Relaxed structures: V2CdBr6

One point defect at a time was put into a sheet of V2CdBr6: Br vacancy (next to 3 V); V-on-Br antisite (next to 3 V); Br vacancy (next to 1 Cd and 2 V). The perfect cell has 27 atoms. Its lattice was held, and the atoms relaxed.

A sheet of V2CdBr6, spin-polarized, relaxed in r2SCAN:
27
Lattice="2.1783 -11.4224 0 8.8585 7.6082 0 0 0 16.0944" pbc="T T F"
Br 3.043 -9.284 6.504
Br 2.317 -5.477 6.504
Br 1.591 -1.67 6.504
Br 5.877 -6.771 6.602
Br 8.716 -4.257 6.554
Br 5.151 -2.964 6.602
Br 7.99 -0.449 6.554
Br 4.425 0.844 6.602
Br 7.264 3.358 6.554
Cd 1.452 -7.615 8.047
V 8.056 -6.356 8.046
V 4.433 -5.074 8.049
Cd 0.726 -3.807 8.047
V 7.33 -2.548 8.046
V 3.707 -1.266 8.049
Cd 0 0 8.047
V 6.604 1.259 8.046
V 2.981 2.541 8.049
Br 3.773 -7.172 9.541
Br 6.611 -4.658 9.493
Br 3.047 -3.365 9.541
Br 5.885 -0.851 9.493
Br 2.321 0.443 9.541
Br 5.159 2.957 9.493
Br 9.446 -2.145 9.59
Br 8.72 1.663 9.59
Br 7.994 5.47 9.59

A sheet of V2CdBr6, spin-polarized, relaxed in PBEsol:
27
Lattice="2.1447 -11.2462 0 8.7742 7.5008 0 0 0 16.0944" pbc="T T F"
Br 3.048 -9.131 6.526
Br 2.333 -5.383 6.526
Br 1.618 -1.634 6.526
Br 5.816 -6.661 6.647
Br 8.589 -4.19 6.592
Br 5.101 -2.912 6.647
Br 7.874 -0.441 6.592
Br 4.386 0.836 6.647
Br 7.159 3.308 6.592
Cd 1.43 -7.497 8.047
V 7.96 -6.252 8.046
V 4.389 -4.991 8.048
Cd 0.715 -3.749 8.047
V 7.245 -2.503 8.046
V 3.674 -1.242 8.048
Cd 0 0 8.047
V 6.53 1.245 8.046
V 2.959 2.507 8.048
Br 6.533 -4.582 9.448
Br 5.818 -0.833 9.448
Br 5.103 2.916 9.448
Br 3.76 -7.053 9.502
Br 3.045 -3.304 9.502
Br 2.33 0.444 9.502
Br 9.3 -2.111 9.569
Br 8.586 1.637 9.569
Br 7.871 5.386 9.569

A sheet of V2CdBr6, spin-polarized, relaxed in r2SCAN+rVV10:
27
Lattice="2.1616 -11.3348 0 8.7885 7.5495 0 0 0 16.0944" pbc="T T F"
Br 3.018 -9.214 6.495
Br 2.297 -5.435 6.495
Br 8.65 -4.224 6.548
Br 1.577 -1.657 6.495
Br 7.929 -0.446 6.548
Br 7.209 3.333 6.548
Br 5.832 -6.719 6.597
Br 5.111 -2.941 6.597
Br 4.391 0.837 6.597
Cd 1.441 -7.557 8.047
V 7.996 -6.307 8.047
V 4.396 -5.035 8.048
Cd 0.721 -3.778 8.047
V 7.275 -2.528 8.047
V 3.675 -1.257 8.048
Cd 0 0 8.047
V 6.555 1.25 8.047
V 2.954 2.521 8.048
Br 3.741 -7.118 9.547
Br 6.559 -4.623 9.497
Br 3.021 -3.34 9.547
Br 5.839 -0.844 9.497
Br 2.3 0.439 9.547
Br 5.118 2.934 9.497
Br 9.373 -2.128 9.6
Br 8.653 1.65 9.6
Br 7.932 5.428 9.6

A neutral Br vacancy (next to 3 V) in a sheet of V2CdBr6, 27-atom cell, spin-polarized, not the ground state, relaxed in r2SCAN:
26
Lattice="2.1783 -11.4224 0 8.8585 7.6082 0 0 0 16.0944" pbc="T T F"
Br 3.115 -9.308 6.512
Br 2.325 -5.476 6.452
Br 1.649 -1.622 6.512
Br 5.887 -6.81 6.615
Br 8.709 -4.258 6.552
Br 5.146 -2.923 6.615
Br 7.918 -0.433 6.56
Br 7.203 3.316 6.56
V 8.052 -6.36 8.05
V 4.429 -5.074 8.025
V 7.325 -2.546 8.05
Cd 0.007 0.001 8.034
Cd 10.305 -0.007 7.984
Cd 9.579 3.799 7.984
V 3.731 -1.231 8.117
V 6.538 1.247 8.109
V 3.016 2.518 8.117
Br 3.747 -7.16 9.516
Br 6.604 -4.66 9.486
Br 3.028 -3.386 9.516
Br 5.887 -0.853 9.535
Br 8.738 1.666 9.547
Br 5.16 2.96 9.535
Br 9.458 -2.136 9.563
Br 2.343 0.447 9.568
Br 8.008 5.467 9.563

A neutral Br vacancy (next to 3 V) in a sheet of V2CdBr6, 27-atom cell, spin-polarized, not the ground state, relaxed in PBEsol:
26
Lattice="2.1447 -11.2462 0 8.7742 7.5008 0 0 0 16.0944" pbc="T T F"
Br 3.134 -9.158 6.539
Br 2.351 -5.379 6.463
Br 1.688 -1.577 6.539
Br 8.578 -4.192 6.595
Br 7.789 -0.421 6.6
Br 7.087 3.258 6.6
Br 5.824 -6.7 6.665
Br 5.094 -2.873 6.665
V 4.385 -4.991 8.026
Cd 0.005 0.001 8.036
Cd 10.197 0.001 7.963
Cd 9.482 3.752 7.963
V 7.955 -6.257 8.057
V 7.239 -2.501 8.057
V 3.698 -1.214 8.133
V 6.468 1.233 8.126
V 2.992 2.49 8.133
Br 6.523 -4.584 9.447
Br 3.726 -7.037 9.476
Br 3.019 -3.331 9.476
Br 9.315 -2.098 9.542
Br 5.818 -0.832 9.492
Br 2.362 0.45 9.531
Br 8.613 1.642 9.518
Br 5.104 2.915 9.492
Br 7.889 5.379 9.542

A neutral Br vacancy (next to 3 V) in a sheet of V2CdBr6, 27-atom cell, spin-polarized, not the ground state, relaxed in r2SCAN+rVV10:
26
Lattice="2.1616 -11.3348 0 8.7885 7.5495 0 0 0 16.0944" pbc="T T F"
Br 2.306 -5.434 6.44
Br 3.091 -9.239 6.503
Br 8.643 -4.225 6.549
Br 1.636 -1.606 6.503
Br 5.843 -6.76 6.61
Br 5.106 -2.899 6.61
Br 7.854 -0.429 6.554
Br 7.145 3.29 6.554
V 4.393 -5.036 8.021
Cd 0.007 0.001 8.04
Cd 10.224 -0.009 7.98
Cd 9.503 3.771 7.98
V 7.992 -6.311 8.054
V 7.27 -2.526 8.054
V 3.703 -1.21 8.113
V 6.477 1.235 8.107
V 2.998 2.488 8.113
Br 3.719 -7.11 9.515
Br 6.55 -4.624 9.493
Br 3.003 -3.355 9.515
Br 5.842 -0.849 9.546
Br 8.666 1.653 9.549
Br 5.12 2.94 9.546
Br 9.386 -2.117 9.575
Br 2.318 0.442 9.582
Br 7.948 5.423 9.575

A neutral V-on-Br antisite (next to 3 V) in a sheet of V2CdBr6, 27-atom cell, spin-polarized, not the ground state, relaxed in r2SCAN (doubtful):
27
Lattice="2.1783 -11.4224 0 8.8585 7.6082 0 0 0 16.0944" pbc="T T F"
V 4.399 0.839 6.327
Br 2.324 -5.476 6.438
Br 3.198 -9.338 6.556
Br 5.907 -6.881 6.644
Br 8.696 -4.261 6.576
Br 5.138 -2.851 6.644
Br 1.715 -1.562 6.556
Br 7.845 -0.41 6.595
Br 7.143 3.269 6.595
Cd 1.466 -7.585 8.037
V 4.424 -5.075 8.023
Cd 0.75 -3.83 8.037
V 3.846 -0.874 8.043
V 6.185 1.18 8.028
V 3.255 2.228 8.043
V 8.044 -6.377 8.077
V 7.311 -2.533 8.077
Cd 0.015 0.003 8.051
Br 3.789 -7.2 9.467
Br 6.595 -4.661 9.491
Br 3.052 -3.333 9.467
Br 8.652 1.65 9.487
Br 9.462 -2.136 9.563
Br 5.881 -0.842 9.61
Br 5.158 2.947 9.61
Br 8.012 5.468 9.563
Br 2.358 0.45 9.671

A neutral V-on-Br antisite (next to 3 V) in a sheet of V2CdBr6, 27-atom cell, spin-polarized, not the ground state, relaxed in PBEsol (doubtful):
27
Lattice="2.1447 -11.2462 0 8.7742 7.5008 0 0 0 16.0944" pbc="T T F"
Br 2.342 -5.381 6.472
V 4.375 0.834 6.48
Br 3.257 -9.185 6.575
Br 8.547 -4.198 6.599
Br 1.793 -1.507 6.575
Br 7.696 -0.389 6.636
Br 7.013 3.194 6.636
Br 5.832 -6.782 6.7
Br 5.071 -2.794 6.7
V 4.368 -4.995 8.041
V 3.845 -0.789 7.979
Cd 0.004 0.001 7.996
V 6.075 1.159 8.002
V 3.285 2.149 7.979
Cd 1.451 -7.451 8.074
V 7.942 -6.274 8.077
Cd 0.752 -3.784 8.074
V 7.22 -2.49 8.077
Br 6.515 -4.585 9.449
Br 3.733 -7.028 9.483
Br 3.029 -3.338 9.483
Br 9.321 -2.109 9.519
Br 5.804 -0.822 9.539
Br 8.526 1.626 9.493
Br 5.094 2.901 9.539
Br 7.891 5.392 9.519
Br 2.388 0.455 9.578

A neutral Br vacancy (next to 1 Cd and 2 V) in a sheet of V2CdBr6, 27-atom cell, spin-polarized, not the ground state, relaxed in r2SCAN:
26
Lattice="2.1783 -11.4224 0 8.8585 7.6082 0 0 0 16.0944" pbc="T T F"
Br 3.073 -9.279 6.638
Br 2.351 -5.453 6.574
Br 8.752 -4.28 6.555
Br 5.176 -2.959 6.603
Br 1.632 -1.68 6.574
Br 8.014 -0.414 6.555
Br 5.939 -6.772 6.661
Br 4.482 0.867 6.661
Cd 8.406 3.576 7.127
V 7.379 -2.539 8.023
Cd 1.479 -7.518 8.138
V 4.426 -5.029 8.091
V 3.717 -1.309 8.091
Cd 0.061 -0.08 8.138
V 6.689 1.289 8.086
V 3.031 2.551 8.112
V 5.968 5.071 8.086
Br 6.652 -4.642 9.46
Br 3.186 -3.338 9.526
Br 5.929 -0.851 9.46
Br 5.251 2.974 9.498
Br 3.865 -7.131 9.601
Br 9.469 -2.14 9.572
Br 2.422 0.438 9.601
Br 8.722 1.636 9.651
Br 7.986 5.497 9.651

A neutral Br vacancy (next to 1 Cd and 2 V) in a sheet of V2CdBr6, 27-atom cell, spin-polarized, not the ground state, relaxed in PBEsol:
26
Lattice="2.1447 -11.2462 0 8.7742 7.5008 0 0 0 16.0944" pbc="T T F"
Br 2.338 -5.343 6.608
Br 8.626 -4.224 6.6
Br 5.135 -2.906 6.634
Br 1.637 -1.669 6.608
Br 7.895 -0.395 6.6
Br 3.074 -9.126 6.674
Br 5.88 -6.677 6.679
Br 4.439 0.875 6.679
Cd 8.252 3.516 7.126
V 7.295 -2.494 8.017
Cd 1.453 -7.379 8.138
V 4.41 -4.953 8.084
V 3.707 -1.269 8.084
Cd 0.065 -0.101 8.138
V 6.597 1.295 8.091
V 3.017 2.518 8.113
V 5.896 4.972 8.091
Br 6.588 -4.561 9.424
Br 5.877 -0.832 9.424
Br 3.182 -3.278 9.496
Br 9.337 -2.104 9.536
Br 5.187 2.932 9.477
Br 3.861 -7.016 9.559
Br 2.438 0.447 9.559
Br 8.582 1.622 9.646
Br 7.861 5.399 9.646

A neutral Br vacancy (next to 1 Cd and 2 V) in a sheet of V2CdBr6, 27-atom cell, spin-polarized, not the ground state, relaxed in r2SCAN+rVV10:
26
Lattice="2.1616 -11.3348 0 8.7885 7.5495 0 0 0 16.0944" pbc="T T F"
Br 3.046 -9.208 6.629
Br 2.318 -5.404 6.563
Br 8.687 -4.252 6.555
Br 5.139 -2.936 6.597
Br 1.607 -1.679 6.563
Br 7.954 -0.406 6.555
Br 5.894 -6.723 6.653
Br 4.447 0.863 6.653
Cd 8.358 3.552 7.135
V 7.324 -2.519 8.025
Cd 1.466 -7.459 8.139
V 4.392 -4.994 8.086
V 3.687 -1.297 8.086
Cd 0.059 -0.081 8.139
V 6.64 1.295 8.088
V 3.006 2.531 8.111
V 5.93 5.018 8.088
Br 6.602 -4.61 9.464
Br 3.136 -3.318 9.519
Br 5.883 -0.841 9.464
Br 5.202 2.95 9.516
Br 3.832 -7.079 9.604
Br 9.397 -2.124 9.584
Br 2.399 0.436 9.604
Br 8.662 1.64 9.659
Br 7.937 5.441 9.659
